Computed properties of NbZr2Se3Te2S (Cm)

This crystal was built from HfZr2Se3Te3 (Cm; itself made from ZrSe2 by substitution) by replacing 33.3% of the Te by S in an ordered pattern, then replacing Hf by Nb.

Method
The geometry is from r2SCAN+D3(BJ) (VASP, 450 eV cutoff) under symmetry constraints. Single-point runs followed with the hybrid HSE06+D3(BJ) (VASP). Values from rev-vdW-DF2 (VASP) follow a separate relaxation.

Computing times, on virtual CPUs of a shared Intel Xeon server
Method | k-points | One run
r2SCAN+D3(BJ) (VASP) | 8×8×4 | not given
r2SCAN+D3(BJ) (GPAW) | 8×8×4 | 7.6 min on 8 CPUs
rev-vdW-DF2 (VASP) | 8×8×4 | not given
OFR2 (VASP) | 8×8×4 | not given
HSE06+D3(BJ) (VASP) | 8×8×4 | not given
One run is the wall time to compute the 9-atom cell from scratch, at fixed geometry with those k-points, plus any analysis of its bands, orbitals and charges, which differs between methods. HSE06+D3(BJ) (VASP) takes its exact exchange from every second k-point along each axis.

The formation energy's elemental references include the S8 molecule. HSE06+D3(BJ) tends to make a metal's bands too wide and its moments too large, so a GGA is often nearer to measurement. The density of states is a broadened average over interpolated bands, and can be 20% or more from the value at the Fermi level itself.

Structure
The crystal is monoclinic (Cm). Its primitive cell in POSCAR format:
NbZr2Se3Te2S
1.0
0 -3.7219 0
-7.1112 1.8609 0.1894
2.8636 0 -8.9088
Se Zr S Te Nb
3 2 1 2 1
Direct
0.1955 0.3909 0.1565
0.1357 0.2714 0.5142
0.5316 0.0632 0.8127
0.0019 0.0038 0.9953
0.3291 0.6582 0.6743
0.8114 0.6228 0.846
0.4567 0.9134 0.2
0.8729 0.7459 0.4664
0.6652 0.3304 0.3346

Properties
Property | r2SCAN+D3(BJ) | HSE06+D3(BJ) | rev-vdW-DF2
Formation energy (eV/atom) | −1.206 | n/a | −1.060
Volume per atom (Å³) | 25.97 | n/a | 25.47
Density of states at E_F (states/eV per atom) | 0.39 | 0.22 | 0.46

It has no band gap in r2SCAN+D3(BJ), and the states at the Fermi level are mainly Nb d and Zr d. It has none in HSE06+D3(BJ) either.